Relaxed structures: TaMoS4

One point defect at a time was put into TaMoS4: S vacancy (next to 3 Ta); Ta vacancy. The perfect cell has 24 atoms. Its lattice was held, and the atoms relaxed.

A neutral S vacancy (next to 3 Ta) in TaMoS4 (P-6m2), 24-atom cell, relaxed in PBE+D3(BJ) (GPAW):
{"group": "P3m1", "cell": {"a": 6.459, "c": 11.989}, "sites": [["Mo", "1b", "1/3", "2/3", 0.9999], ["Mo", "3d", 0.3332, 0.1666, 0.9996], ["S", "1a", 0, 0, 0.128], ["S", "1a", 0, 0, 0.8715], ["S", "1b", "1/3", "2/3", 0.6076], ["S", "3d", 0.0001, 0.5, 0.1281], ["S", "3d", 0.0009, 0.5004, 0.8714], ["S", "3d", 0.3295, 0.1647, 0.3665], ["S", "3d", 0.3335, 0.1668, 0.6389], ["Ta", "1a", 0, 0, 0.5032], ["Ta", "3d", 0.5138, 0.0276, 0.5031]]}

A neutral Ta vacancy in TaMoS4 (P-6m2), 24-atom cell, relaxed in PBE+D3(BJ) (GPAW):
{"group": "P-6m2", "cell": {"a": 6.459, "c": 11.989}, "sites": [["Mo", "1c", "1/3", "2/3", 0], ["Mo", "3j", 0.3334, 0.1667, 0], ["S", "2g", 0, 0, 0.1282], ["S", "2h", "1/3", "2/3", 0.371], ["S", "6n", 0.0004, 0.5002, 0.1282], ["S", "6n", 0.3382, 0.1691, 0.3671], ["Ta", "3k", 0.5062, 0.0124, 0.5]]}
